Relaxed structures: SnSi3CGe3

One point defect at a time was put into SnSi3CGe3: C vacancy; Ge vacancy (next to 2 Si and 2 Sn); Ge-on-Sn antisite. The perfect cell has 32 atoms. Its lattice was held, and the atoms relaxed.

A neutral C vacancy in SnSi3CGe3 (Pmm2), 32-atom cell, relaxed in r2SCAN:
{"group": "C2", "cell": {"a": 15.04, "b": 10.697, "c": 10.771, "beta": 134.28}, "sites": [["C", "2a", 0, 0.1272, 0], ["C", "4c", 0.2419, 0.1272, 0.0151], ["Ge", "2b", 0, 0.1332, 0.5], ["Ge", "2b", 0, 0.6495, 0.5], ["Ge", "4c", 0.0242, 0.3651, 0.7782], ["Ge", "4c", 0.0251, 0.875, 0.7897], ["Ge", "4c", 0.207, 0.8484, 0.1932], ["Ge", "4c", 0.2114, 0.3919, 0.19], ["Ge", "4c", 0.2338, 0.6577, 0.4922], ["Si", "4c", 0.0482, 0.7084, 0.1555], ["Si", "4c", 0.0959, 0.2431, 0.1965], ["Si", "4c", 0.1214, 0.0322, 0.0057], ["Si", "4c", 0.129, 0.5442, 0.9602], ["Si", "4c", 0.1553, 0.2259, 0.8014], ["Si", "4c", 0.159, 0.749, 0.7951], ["Sn", "4c", 0.1336, 0.4697, 0.5194], ["Sn", "4c", 0.1391, 0.9862, 0.5035]]}

A neutral C vacancy in SnSi3CGe3 (Pmm2), 32-atom cell, relaxed in PBEsol:
{"group": "C2", "cell": {"a": 14.722, "b": 10.662, "c": 10.715, "beta": 133.39}, "sites": [["C", "2a", 0, 0.1265, 0], ["C", "4c", 0.2442, 0.1273, 0.0262], ["Ge", "2b", 0, 0.1234, 0.5], ["Ge", "2b", 0, 0.6626, 0.5], ["Ge", "4c", 0.0254, 0.879, 0.7911], ["Ge", "4c", 0.0278, 0.3612, 0.7775], ["Ge", "4c", 0.1978, 0.8382, 0.1842], ["Ge", "4c", 0.2035, 0.4027, 0.1834], ["Ge", "4c", 0.216, 0.6731, 0.4945], ["Si", "4c", 0.0394, 0.7026, 0.1479], ["Si", "4c", 0.0942, 0.2421, 0.1927], ["Si", "4c", 0.1219, 0.0324, 0.0109], ["Si", "4c", 0.1258, 0.5455, 0.9495], ["Si", "4c", 0.1603, 0.2148, 0.8077], ["Si", "4c", 0.1634, 0.7556, 0.7956], ["Sn", "4c", 0.1293, 0.4584, 0.5264], ["Sn", "4c", 0.1539, 0.9898, 0.5032]]}

A neutral Ge vacancy (next to 2 Si and 2 Sn) in SnSi3CGe3 (Pmm2), 32-atom cell, relaxed in r2SCAN:
31
Lattice="-7.5202 0 5.3483 7.5202 0 5.3483 0 7.7111 5.3483" pbc="T T T"
Sn 1.906 0.005 2.435
Sn -2.068 0.005 2.451
C 0.07 3.799 3.998
Ge -4.093 0.005 4.112
Ge -0.068 0.005 4.151
Ge 3.871 0.005 4.171
Si 0.082 5.377 5.12
Si -3.738 2.307 5.16
Si 0.065 2.261 5.187
Si 3.771 2.29 5.195
Ge -1.842 2.248 6.576
Ge 5.699 2.219 6.551
Ge -5.603 2.372 6.591
Ge 1.918 5.349 6.591
Ge -1.821 5.502 6.551
Ge 1.91 2.134 6.707
Sn -1.72 0.005 7.767
Si 5.69 3.839 8.316
Si -1.83 3.883 8.316
Si 1.924 3.839 8.41
Si -5.596 3.883 8.41
Sn 0.717 0.005 9.166
C 0.07 3.923 9.347
C -3.747 3.85 9.353
C 3.773 3.872 9.353
Si 0.082 2.345 10.468
Si -3.738 5.415 10.508
Si 3.771 5.432 10.544
Si 0.065 5.461 10.536
Ge -1.842 5.473 11.924
Ge 1.91 5.587 12.055

A neutral Ge vacancy (next to 2 Si and 2 Sn) in SnSi3CGe3 (Pmm2), 32-atom cell, relaxed in PBEsol:
31
Lattice="-7.3612 0 5.3312 7.3612 0 5.3312 0 7.7857 5.3312" pbc="T T T"
Sn -2.013 0.005 2.383
Sn 1.871 0.005 2.416
C 0.066 3.816 3.979
Ge -3.949 0.005 4.131
Ge -0.086 0.005 4.175
Ge 3.782 0.005 4.236
Si 0.078 5.435 5.039
Si -3.653 2.344 5.131
Si 0.085 2.288 5.177
Si 3.664 2.331 5.192
Ge 5.592 2.268 6.53
Ge -1.77 5.528 6.53
Ge -1.799 2.304 6.584
Ge -5.499 2.371 6.571
Ge 1.862 5.426 6.571
Ge 1.864 2.063 6.761
Sn -1.77 0.005 7.71
Si -1.788 3.931 8.332
Si 5.573 3.865 8.332
Si -5.484 3.922 8.365
Si 1.878 3.874 8.365
Sn 0.761 0.005 8.972
C -3.668 3.881 9.318
C 3.694 3.915 9.318
C 0.066 3.98 9.31
Si 0.078 2.361 10.37
Si -3.653 5.452 10.463
Si 0.085 5.508 10.508
Si 3.664 5.466 10.523
Ge -1.799 5.492 11.915
Ge 1.864 5.733 12.092

A neutral Ge-on-Sn antisite in SnSi3CGe3 (Pmm2), 32-atom cell, relaxed in r2SCAN:
{"group": "Fmm2", "cell": {"a": 15.04, "b": 15.422, "c": 10.697}, "sites": [["C", "16e", 0.123, 0.2492, 0.7479], ["Ge", "4a", 0, 0, 0.3916], ["Ge", "8c", 0, 0.1383, 0.4978], ["Ge", "8c", 0, 0.1461, 0.0036], ["Ge", "8d", 0.1189, 0, 0.239], ["Ge", "8d", 0.1264, 0, 0.7291], ["Ge", "16e", 0.2492, 0.1452, 0.0059], ["Si", "8b", 0.25, 0.25, 0.3418], ["Si", "8c", 0, 0.2485, 0.3412], ["Si", "16e", 0.1235, 0.1486, 0.1405], ["Si", "16e", 0.124, 0.1482, 0.6369], ["Sn", "4a", 0, 0, 0.8912], ["Sn", "8d", 0.2493, 0, 0.3937]]}

A neutral Ge-on-Sn antisite in SnSi3CGe3 (Pmm2), 32-atom cell, relaxed in PBEsol:
{"group": "Fmm2", "cell": {"a": 14.722, "b": 15.571, "c": 10.662}, "sites": [["C", "16e", 0.1235, 0.2493, 0.7496], ["Ge", "4a", 0, 0, 0.3963], ["Ge", "8c", 0, 0.1398, 0.4967], ["Ge", "8c", 0, 0.1482, 0.0025], ["Ge", "8d", 0.1188, 0, 0.2344], ["Ge", "8d", 0.1255, 0, 0.7235], ["Ge", "16e", 0.2492, 0.1471, 0.0041], ["Si", "8b", 0.25, 0.25, 0.3387], ["Si", "8c", 0, 0.2483, 0.339], ["Si", "16e", 0.1238, 0.1498, 0.1425], ["Si", "16e", 0.1239, 0.1499, 0.6388], ["Sn", "4a", 0, 0, 0.8974], ["Sn", "8d", 0.2495, 0, 0.8984]]}
